Relaxed structures: Ba2TaZrO6

One point defect at a time was put into Ba2TaZrO6: O vacancy (next to 2 Zr); Ba vacancy. The perfect cell has 30 atoms. Its lattice was held, and the atoms relaxed.

A neutral O vacancy (next to 2 Zr) in Ba2TaZrO6 (P4/mmm), 30-atom cell, relaxed in PBEsol (Quantum ESPRESSO):
{"group": "P2/m", "cell": {"a": 5.834, "b": 8.28, "c": 9.224, "beta": 108.43}, "sites": [["Ba", "2j", 0.5, 0.2511, 0], ["Ba", "4o", 0.164, 0.2525, 0.3326], ["O", "1c", 0, 0, 0.5], ["O", "1f", 0, 0.5, 0.5], ["O", "1h", 0.5, 0.5, 0.5], ["O", "2i", 0, 0.2565, 0], ["O", "2m", 0.1864, 0, 0.8403], ["O", "2m", 0.3237, 0, 0.1772], ["O", "2n", 0.1716, 0.5, 0.835], ["O", "2n", 0.3324, 0.5, 0.1672], ["O", "4o", 0.3363, 0.2563, 0.6647], ["Ta", "1b", 0, 0.5, 0], ["Ta", "2n", 0.3339, 0.5, 0.667], ["Zr", "1a", 0, 0, 0], ["Zr", "2m", 0.336, 0, 0.6655]]}

A neutral Ba vacancy in Ba2TaZrO6 (P4/mmm), 30-atom cell, relaxed in PBEsol (Quantum ESPRESSO):
{"group": "Cmm2", "cell": {"a": 5.834, "b": 17.502, "c": 8.28}, "sites": [["Ba", "2a", 0, 0, 0.2475], ["Ba", "4e", 0, 0.3326, 0.2462], ["Ba", "4e", 0, 0.3348, 0.7472], ["O", "2b", 0, 0.5, 0.2627], ["O", "2b", 0, 0.5, 0.7385], ["O", "4c", 0.25, 0.25, 0.5014], ["O", "4c", 0.25, 0.25, 0.9984], ["O", "4e", 0, 0.1688, 0.2605], ["O", "4e", 0, 0.1708, 0.7394], ["O", "8f", 0.2421, 0.4144, 0.015], ["O", "8f", 0.2468, 0.4149, 0.4947], ["Ta", "2b", 0, 0.5, 0.5007], ["Ta", "4e", 0, 0.1642, 0.5], ["Zr", "2b", 0, 0.5, 0.9893], ["Zr", "4e", 0, 0.1639, 0.9932]]}
